Relaxed structures: Cs2SrPb2Se4

Films of Cs2SrPb2Se4 were cut with (010) or (100) faces. Each has the bulk's composition, and bare surfaces. Indices refer to the conventional cell of the ordered crystal (C2/m). The in-plane lattice was held at the bulk's, and all atoms relaxed.

Cs2SrPb2Se4 (C2/m), relaxed in HSE06:
{"group": "C2/m", "cell": {"a": 19.139, "b": 4.371, "c": 9.115, "beta": 117.58}, "sites": [["Cs", "4i", 0.1194, 0, 0.5465], ["Pb", "4i", 0.1836, 0.5, 0.032], ["Se", "4i", 0.0319, 0.5, 0.7889], ["Se", "4i", 0.182, 0, 0.2303], ["Sr", "2a", 0, 0, 0]]}

The (010) surface of Cs2SrPb2Se4 (C2/m), 8.6 Å film, relaxed in HSE06:
36
Lattice="16.9741 -0.0023 0 -0.1428 9.1135 0 0 0 19.4485" pbc="T T F"
Pb 3.276 1.532 6.037
Pb 13.555 7.579 6.037
Se 0.843 2.405 6.234
Se 15.988 6.707 6.234
Se 5.379 3.952 6.744
Se 11.453 5.16 6.744
Cs 11.081 1.41 6.86
Cs 5.751 7.701 6.86
Sr 8.416 4.556 7.094
Cs 14.831 3.79 7.848
Cs 2.001 5.321 7.848
Sr 0 0 8.042
Se 13.846 0.101 8.368
Se 2.986 9.011 8.368
Se 8.537 2.396 9.028
Se 8.294 6.715 9.028
Pb 5.78 2.592 9.119
Pb 11.051 6.519 9.119
Pb 2.635 1.964 10.33
Pb 14.196 7.148 10.33
Se 16.853 2.157 10.42
Se -0.021 6.954 10.42
Se 11.544 4.453 11.081
Se 5.287 4.659 11.081
Sr 8.416 4.556 11.407
Cs 10.559 0.763 11.601
Cs 6.272 8.348 11.601
Sr 0 0 12.355
Cs 14.309 3.143 12.589
Cs 2.522 5.968 12.589
Se 3.037 0.604 12.705
Se 13.794 8.507 12.705
Se 7.573 2.151 13.215
Se 9.259 6.96 13.215
Pb 5.139 3.024 13.412
Pb 11.692 6.088 13.412

The (010) surface of Cs2SrPb2Se4 (C2/m), 8.6 Å film, relaxed in PBEsol:
36
Lattice="16.5731 -0.0024 0 -0.1396 8.9222 0 0 0 19.4485" pbc="T T F"
Pb 3.23 1.508 6.102
Pb 13.204 7.411 6.102
Se 0.801 2.407 6.377
Se 15.633 6.512 6.377
Se 5.214 3.813 6.743
Se 11.22 5.106 6.743
Cs 10.872 1.408 6.779
Cs 5.562 7.511 6.779
Sr 8.217 4.46 7.056
Cs 14.421 3.702 7.962
Cs 2.012 5.218 7.962
Sr 0 0 8.111
Se 13.467 0.116 8.456
Se 2.966 8.804 8.456
Se 8.421 2.339 8.982
Se 8.012 6.58 8.982
Pb 5.666 2.463 9.129
Pb 10.768 6.457 9.129
Pb 2.551 1.997 10.319
Pb 13.882 6.923 10.319
Se 16.369 2.118 10.467
Se 0.065 6.802 10.467
Se 11.322 4.342 10.992
Se 5.111 4.578 10.992
Sr 8.217 4.46 11.338
Cs 10.369 0.755 11.486
Cs 6.065 8.165 11.486
Sr 0 0 12.392
Se 3.003 0.646 12.706
Cs 13.918 3.049 12.67
Cs 2.515 5.871 12.67
Se 13.431 8.273 12.706
Se 7.416 2.052 13.072
Se 9.017 6.867 13.072
Pb 4.987 2.951 13.347
Pb 11.446 5.968 13.347

The (010) surface of Cs2SrPb2Se4 (C2/m), 8.6 Å film, relaxed in r2SCAN:
36
Lattice="16.8928 0.0341 0 -0.1226 9.0757 0 0 0 19.4485" pbc="T T F"
Pb 3.252 1.518 6.053
Pb 13.519 7.591 6.053
Se 0.819 2.407 6.27
Se 15.951 6.703 6.27
Se 5.351 3.917 6.716
Se 11.42 5.193 6.716
Cs 11.044 1.414 6.794
Cs 5.726 7.696 6.794
Sr 8.385 4.555 7.062
Cs 14.727 3.818 7.914
Cs 2.044 5.292 7.914
Sr 0 0 8.079
Se 13.767 0.141 8.418
Se 3.003 8.969 8.418
Se 8.528 2.391 8.996
Se 8.242 6.718 8.996
Pb 5.766 2.559 9.104
Pb 11.004 6.551 9.104
Pb 2.619 1.996 10.345
Pb 14.151 7.113 10.345
Se 16.749 2.197 10.453
Se 0.021 6.912 10.453
Se 11.511 4.448 11.031
Se 5.259 4.661 11.031
Sr 8.385 4.555 11.369
Cs 10.551 0.771 11.535
Cs 6.219 8.338 11.535
Sr 0 0 12.387
Se 3.035 0.638 12.732
Cs 14.234 3.175 12.655
Cs 2.537 5.934 12.655
Se 13.736 8.471 12.732
Se 7.566 2.148 13.179
Se 9.204 6.961 13.179
Pb 5.134 3.036 13.396
Pb 11.637 6.073 13.396

The (100) surface of Cs2SrPb2Se4 (C2/m), 8.3 Å film, relaxed in HSE06:
9
Lattice="9.1147 0 0 0 4.3694 0 0 0 19.1476" pbc="T T F"
Pb 5.916 0 6.312
Se 4.146 2.185 6.533
Cs 0.749 2.185 7.713
Se 6.921 0 8.919
Sr 4.689 2.185 9.574
Se 2.456 0 10.229
Cs 8.628 2.185 11.435
Se 5.231 2.185 12.614
Pb 3.461 0 12.836

The (100) surface of Cs2SrPb2Se4 (C2/m), 8.3 Å film, relaxed in PBEsol:
9
Lattice="8.9233 0 0 0 4.299 0 0 0 19.1476" pbc="T T F"
Pb 5.839 0 6.364
Se 4.049 2.15 6.559
Cs 0.697 2.15 7.739
Se 6.813 0 8.982
Sr 4.59 2.15 9.574
Se 2.367 0 10.166
Cs 8.483 2.15 11.409
Se 5.132 2.15 12.589
Pb 3.341 0 12.783

The (100) surface of Cs2SrPb2Se4 (C2/m), 8.3 Å film, relaxed in r2SCAN:
9
Lattice="9.0765 0 0 0 4.3571 0 0 0 19.1476" pbc="T T F"
Pb 5.927 0 6.324
Se 4.14 2.179 6.527
Cs 0.714 2.179 7.699
Se 6.902 0 8.95
Sr 4.669 2.179 9.574
Se 2.435 0 10.198
Cs 8.624 2.179 11.448
Se 5.198 2.179 12.62
Pb 3.411 0 12.824
